Monoclinic HfZrTiRuN4 from first principles

This crystal was built from HfZrTi2N4 (P2/m; itself made from TiN by substitution) by making a 1 + 1 superlattice of Ti and Ru (001) planes (on the ordered crystal's own axes).

Method
We optimised the atoms and lattice with plane-wave r2SCAN in VASP, keeping the symmetry. We then ran LDA (GPAW) on the result. For comparison we relaxed it with PBEsol (Quantum ESPRESSO) and the machine-learned potential PET-MAD-S 1.6.

Computing times, on virtual CPUs of a shared Intel Xeon server
Method | k-points | One run
r2SCAN (VASP) | 12×8×8 | not given
r2SCAN (GPAW) | 12×8×8 | 12 min on 8 CPUs
PBEsol (Quantum ESPRESSO) | 12×8×8 | not given
LDA (GPAW) | 12×8×8 | 5.5 min on 8 CPUs
SCAN (GPAW) | 12×8×8 | 17 min on 8 CPUs
HSE06 (VASP) | 7×4×4 | not given
PET-MAD-S 1.6 | n/a | under 1 s on 1 CPU
One run is the wall time to compute the 8-atom cell from scratch, at fixed geometry with those k-points, plus any analysis of its bands, orbitals and charges, which differs between methods.

The density of states is a broadened average over interpolated bands, and can be 20% or more from the value at the Fermi level itself.

Structure
Monoclinic, P2/m (No. 10), with a = 5.204 Å, b = 3.209 Å, c = 5.509 Å, β = 110.7°
N 2m (0.742, 0, 0.249), 2n (0.251, 1/2, 0.251)
Ru 1e (1/2, 1/2, 0)
Ti 1g (1/2, 0, 1/2)
Zr 1f (0, 1/2, 1/2)
Hf 1a (0, 0, 0)

Properties
Formation energy (eV/atom): r2SCAN gives −1.352, PBEsol gives −1.315, PET-MAD-S 1.6 gives −1.368
Volume per atom (Å³): r2SCAN gives 10.76, PBEsol gives 10.51, PET-MAD-S 1.6 gives 10.68
Bulk modulus (GPa): PET-MAD-S 1.6 gives 248
Density of states within 0.4 eV of E_F (states/eV per atom): r2SCAN gives 0.57, PBEsol gives 0.59, LDA gives 0.62

It has no band gap in r2SCAN, and the states at the Fermi level are mainly Ti d and Ru d.

Stability
At 0 K, PET-MAD-S 1.6 finds it unstable, with imaginary vibration at the zone centre (down to 62i cm⁻¹).